Crystal record: Zn2La3YO8 (Amm2)

This crystal was modelled from Mg2La3LuO8 (Amm2; itself made from MgLa2O4 by substitution) by replacing Lu by Y, then replacing Mg by Zn.

Structure relaxed by PBEsol in the program VASP. Also run on that structure: the hybrid HSE06 (VASP). Relaxed separately: the machine-learned potential MACE-MPA-0.

Computing times, on virtual CPUs of a shared Intel Xeon server
Method | k-points | One run
PBEsol (VASP) | 5×5×5 | 4.7 min on 2 CPUs
HSE06 (VASP) | 3×3×3 | 13 min on 16 CPUs
MACE-MPA-0 | n/a | 1.2 s on 1 CPU
One run is the wall time to compute the 14-atom cell from scratch, at fixed geometry with those k-points, plus any analysis of its bands, orbitals and charges, which differs between methods.

A machine-learned potential finds that this structure, once disturbed, distorts and gains at least 63 meV per atom. Optical values are for the mean permittivity over polarisations, from direct transitions, broadened by 0.1 eV or more, and lack excitons, local fields and phonons. They have a k-mesh of their own (8×8×8), which can leave them a few per cent off. For HSE06 they come from the transitions of PBEsol, all moved by the difference between the direct gaps, which can jump by a few tenths of an eV where that gap changes its k-point or its bands. The onset of absorption is not the band gap. In tests on known crystals, it was typically 23% too low in PBEsol and 8% too low in r2SCAN, but 9% too high with the hybrid HSE06. In tests on transparent crystals, the index at 589 nm was typically 11% too high in PBEsol and 6% too high in r2SCAN, and 3 or 4% off with the hybrid HSE06.

data_Zn2La3YO8
_symmetry_space_group_name_H-M 'Amm2'
_symmetry_Int_Tables_number 38
_cell_length_a 5.478
_cell_length_b 5.474
_cell_length_c 12.37
_cell_angle_alpha 90
_cell_angle_beta 90
_cell_angle_gamma 90
loop_
_atom_site_label
_atom_site_fract_x
_atom_site_fract_y
_atom_site_fract_z
O1 0.2556 0.2549 0.4965
O2 0 0 0.8188
O3 0 0 0.1801
O4 0.5 0 0.3202
O5 0.5 0 0.6921
Zn1 0 0 0.999
Zn2 0.5 0 0.4948
La1 0 0 0.639
La2 0 0 0.363
La3 0.5 0 0.1384
Y1 0.5 0 0.8685

At 0 K, MACE-MPA-0 finds it unstable, with imaginary vibration at the zone centre (down to 189i cm⁻¹).

Property | PBEsol | HSE06 | MACE-MPA-0
Band gap (eV) | 0.43 | 2.04 | n/a
Formation energy (eV/atom) | −2.825 | n/a | −2.871
Volume per atom (Å³) | 13.25 | n/a | 13.73
Onset of strong absorption (10 per μm), in eV | 4.40 | 5.90 | n/a
Reflectance at 589 nm (%) | 16.9 | 13.8 | n/a
Refractive index at 589 nm | 2.40 | 2.18 | n/a

In PBEsol the gap is direct; the valence edge is mainly O p and Zn d; the conduction edge is mainly La d.